Computed properties of Ag2Au2Al (C2/m)

Ag2Au2Al was built from Au4Al (I4/m) by replacing 50% of the Au by Ag in an ordered pattern.

PBEsol: plane-wave DFT, gave the structure
HSE06: hybrid DFT, relaxed for itself
PET-OMAD-S: machine-learned potential, relaxed for itself
r2SCAN: meta-GGA DFT, relaxed for itself

Computing times, on virtual CPUs of a shared Intel Xeon server
Method | k-points | One run
PBEsol | 13×13×13 | 3.4 min on 2 CPUs
r2SCAN | 13×13×13 | 2.3 min on 2 CPUs
HSE06 | 11×11×11 | 3.8 min on 16 CPUs
HISS | 11×11×11 | 2.7 min on 16 CPUs
PET-OMAD-S | n/a | under 1 s on 1 CPU
One run is the wall time to compute the 5-atom cell from scratch, at fixed geometry with those k-points, plus any analysis of its bands, orbitals and charges, which differs between methods.

The cell's proportions changed by 54% as it relaxed. HSE06 tends to make a metal's bands too wide and its moments too large, so a GGA is often nearer to measurement. The density of states is a broadened average over interpolated bands, and can be 20% or more from the value at the Fermi level itself.

The crystal is monoclinic, C2/m (No. 12), with a = 8.735 Å, b = 4.016 Å, c = 6.152 Å, β = 130.6°. Its sites are Al 2a (0, 0, 0); Ag 4i (0.191, 0, 0.584); Au 4i (0.400, 0, 0.182).

Formation energy (eV/atom): PBEsol gives −0.195, HSE06 gives −0.172, PET-OMAD-S gives −0.182, r2SCAN gives −0.162
Volume per atom (Å³): PBEsol gives 16.38, HSE06 gives 17.03, PET-OMAD-S gives 16.38, r2SCAN gives 16.89
Bulk modulus (GPa): PET-OMAD-S gives 124, r2SCAN gives 116
Density of states within 0.4 eV of E_F (states/eV per atom): PBEsol gives 0.26, HSE06 gives 0.22, r2SCAN gives 0.25

It has no band gap in PBEsol. It has none in HSE06 or HISS either.

At 0 K, PBEsol finds no imaginary vibration at the zone centre.